Crystal record: Hf3Zr3CoIn2 (P-62m)

Hf3Zr3CoIn2 was derived from Zr6CoIn2 (P-62m) by replacing 50% of the Zr by Hf in an ordered pattern.

Structure relaxed by r2SCAN in the program VASP. Also run on that structure: MS2 (VASP). Relaxed separately: PBEsol (VASP) and the machine-learned potential PET-OMat-S.

Computing times, on virtual CPUs of a shared AMD EPYC server
Method | k-points | One run
r2SCAN (VASP) | 5×5×10 | not given
r2SCAN (GPAW) | 5×5×10 | 7 min on 8 CPUs
PBEsol (VASP) | 5×5×10 | not given
MS2 (VASP) | 5×5×10 | not given
PET-OMat-S | n/a | under 1 s on 1 CPU
One run is the wall time to compute the 9-atom cell from scratch, at fixed geometry with those k-points, plus any analysis of its bands, orbitals and charges, which differs between methods.

The properties listed below are for a state with no moment on Co. The density of states is a broadened average over interpolated bands, and can be 20% or more from the value at the Fermi level itself.

data_Hf3Zr3CoIn2
_symmetry_space_group_name_H-M 'P-62m'
_symmetry_Int_Tables_number 189
_cell_length_a 8.076
_cell_length_b 8.076
_cell_length_c 3.354
_cell_angle_alpha 90
_cell_angle_beta 90
_cell_angle_gamma 120
loop_
_atom_site_label
_atom_site_fract_x
_atom_site_fract_y
_atom_site_fract_z
Co1 0 0 0
Hf1 0 0.3862 0
Zr1 0 0.7575 0.5
In1 0.3333 0.6667 0.5

Property | r2SCAN | PBEsol | PET-OMat-S | MS2
Formation energy (eV/atom) | −0.247 | −0.252 | −0.230 | n/a
Volume per atom (Å³) | 21.05 | 20.42 | 21.21 | n/a
Bulk modulus (GPa) | n/a | n/a | 99 | n/a
Density of states within 0.4 eV of E_F (states/eV per atom) | 0.96 | 1.04 | n/a | 1.04

It has no band gap in r2SCAN, and the states at the Fermi level are mainly Hf d and Zr d.

At 0 K, PET-OMat-S finds no imaginary vibration in a supercell of 36 atoms. Its r2SCAN energy of mixing from Zr6CoIn2 and Hf6CoIn2 in the P-62m structure is +32 meV/atom.